Relaxed structures: Mg2Br3I

The amount of S in Mg2Br3I was varied, by putting it in place of one I atom in cells of 54 and 24 atoms. In each cell the atoms and the lattice relaxed.

S substituting for I in Mg2Br3I (P3m1), 11.1% S, relaxed in PBE+D3(BJ) (VASP):
{"group": "R3m", "cell": {"a": 11.595, "c": 38.567}, "sites": [["Br", "3a", 0, 0, 0.2623], ["Br", "3a", 0, 0, 0.5962], ["Br", "3a", 0, 0, 0.9296], ["Br", "9b", 0.2193, 0.4386, 0.0109], ["Br", "9b", 0.2202, 0.4405, 0.3482], ["Br", "9b", 0.2215, 0.1107, 0.5184], ["Br", "9b", 0.2219, 0.1109, 0.8521], ["Br", "9b", 0.2219, 0.4439, 0.6799], ["Br", "9b", 0.2221, 0.4442, 0.8519], ["Br", "18c", 0, 0.3328, 0.5959], ["I", "3a", 0, 0, 0.0974], ["I", "3a", 0, 0, 0.7657], ["I", "18c", 0.003, 0.3356, 0.0981], ["Mg", "9b", 0.1003, 0.2006, 0.3858], ["Mg", "9b", 0.1087, 0.5544, 0.7172], ["Mg", "9b", 0.1103, 0.5552, 0.8905], ["Mg", "9b", 0.1107, 0.2213, 0.5572], ["Mg", "9b", 0.1109, 0.2218, 0.7182], ["Mg", "9b", 0.111, 0.5555, 0.5575], ["S", "3a", 0, 0, 0.4216]]}

S substituting for I in Mg2Br3I (P3m1), 25% S, spin-polarized, relaxed in PBE+D3(BJ) (VASP):
{"group": "P3m1", "cell": {"a": 7.644, "c": 12.944}, "sites": [["Br", "1a", 0, 0, 0.1219], ["Br", "1c", "2/3", "1/3", 0.3871], ["Br", "1c", "2/3", "1/3", 0.8888], ["Br", "3d", 0.1661, 0.3322, 0.8885], ["Br", "3d", 0.1691, 0.3382, 0.3681], ["Br", "3d", 0.5002, 0.0003, 0.1213], ["I", "3d", 0.0041, 0.502, 0.6307], ["Mg", "1b", "1/3", "2/3", 0.0046], ["Mg", "1b", "1/3", "2/3", 0.4814], ["Mg", "3d", 0.3079, 0.154, 0.4911], ["Mg", "3d", 0.333, 0.1665, 0.0053], ["S", "1a", 0, 0, 0.6012]]}
